Orthorhombic MoWAl2Co4 from first principles

This crystal was modelled from WIrCo2 (Amm2) by making a 1 + 1 superlattice of W and Mo (100) planes ({0001} on the underlying hexagonal axes), then replacing Ir by Al.

Method
We optimised the atoms and lattice with plane-wave PBEsol in VASP, keeping the symmetry. For comparison we relaxed it with the machine-learned potential MACE-MPA-0.

Computing times, on virtual CPUs of a shared Intel Xeon server
Method | k-points | One run
PBEsol (VASP) | 9×8×8 | not given
MACE-MPA-0 | n/a | under 1 s on 1 CPU
PBEsol+DMFT (w2dynamics) | 10×8×8 | 13 min on 16 CPUs
One run is the wall time to compute the 8-atom cell from scratch, at fixed geometry with those k-points, plus any analysis of its bands, orbitals and charges, which differs between methods. DMFT's k-points and times are for primitive cells, which can have fewer atoms, and one run covers its bands and all the iterations of its loop.

The density of states is a broadened average over interpolated bands, and can be 20% or more from the value at the Fermi level itself. The spins were started parallel, and another order may lie lower.

Structure
The crystal is orthorhombic (Amm2). Its primitive cell in extended XYZ format, in Å:
8
Lattice="0 0 4.1076 5.249 -0.0175 0 -2.6177 4.5497 0" pbc="T T T"
Co 1.285 2.284 0
Co -1.43 3.86 2.054
Co 2.643 0.034 0
Co 3.912 2.22 0
Mo -2.462 4.459 0
W 2.495 1.581 2.054
Al 1.129 3.829 2.054
Al -0.134 1.653 2.054

Properties
Property | PBEsol | MACE-MPA-0
Formation energy (eV/atom) | −0.115 | −0.079
Spin moment per atom (μB) | 0.09 | n/a
Volume per atom (Å³) | 12.24 | 12.51
Bulk modulus (GPa) | n/a | 187
Density of states at E_F (states/eV per atom) | 0.80 | n/a

It has no band gap in PBEsol, and the states at the Fermi level are mainly Co d. Dynamical mean-field theory (PBEsol+DMFT in w2dynamics; U = 7.3 eV and J = 0.88 eV on Co d; U = 3.2 eV and J = 0.53 eV on Mo d) describes the paramagnet at 600 K. Such results depend on U and J. The paramagnet is a Fermi liquid. It has a mass enhancement of 1.4 and no large unscreened d moment.

Stability
At 0 K, MACE-MPA-0 finds no imaginary vibration in a supercell of 64 atoms.